Computed properties of Tl7Sn3 (C2/m)

Tl7Sn3 was derived from In7Sn3 (C2/m) by replacing In by Tl.

Method
We optimised the atoms and lattice with plane-wave PBEsol, keeping the symmetry. For comparison we relaxed it with the hybrid HSE06 and the machine-learned potential SevenNet-0.

Computing times, on virtual CPUs of a shared AMD EPYC server
Method | k-points | One run
PBEsol | 7×7×5 | 74 s on 1 CPU
r2SCAN | 7×7×5 | 42 s on 2 CPUs
HSE06 | 7×7×5 | 51 s on 12 CPUs
HSEsol | 7×7×5 | 48 s on 12 CPUs
SevenNet-0 | n/a | under 1 s on 1 CPU
One run is the wall time to compute the 10-atom cell from scratch, at fixed geometry with those k-points, plus any analysis of its bands, orbitals and charges, which differs between methods.

A machine-learned potential finds that this structure, once disturbed, distorts and gains at least 6 meV per atom. PBEsol: This metal's shear constants change too much with the k-mesh or smearing to give. HSE06 tends to make a metal's bands too wide and its moments too large, so a GGA is often nearer to measurement. The density of states is a broadened average over interpolated bands, and can be 20% or more from the value at the Fermi level itself.

Structure
The crystal is monoclinic (C2/m). Its primitive cell in POSCAR format:
Tl7Sn3
1.0
8.445 -2.434 0.0567
8.445 2.434 0.0567
-0.8726 0 6.8013
Tl Sn
7 3
Direct
0 0 0
0.1988 0.1988 0.5946
0.8012 0.8012 0.4054
0.3998 0.3998 0.7041
0.6002 0.6002 0.2959
0.4011 0.4011 0.203
0.5989 0.5989 0.797
0 0 0.5
0.2064 0.2064 0.0915
0.7936 0.7936 0.9085

Properties
Formation energy (eV/atom): PBEsol gives 0.001, HSE06 gives 0.056, SevenNet-0 gives −0.006
Volume per atom (Å³): PBEsol gives 27.98, HSE06 gives 29.43, SevenNet-0 gives 30.78
Bulk modulus (GPa): SevenNet-0 gives 29
Density of states at E_F (states/eV per atom): PBEsol gives 0.42, HSE06 gives 0.38
Highest phonon at Γ (cm⁻¹): PBEsol gives 92, SevenNet-0 gives 90

It has no band gap in PBEsol, and the states at the Fermi level are mainly Tl p and Sn p. It has none in HSE06 or HSEsol either.

Stability
At 0 K, SevenNet-0 finds no imaginary vibration in a supercell of 20 atoms.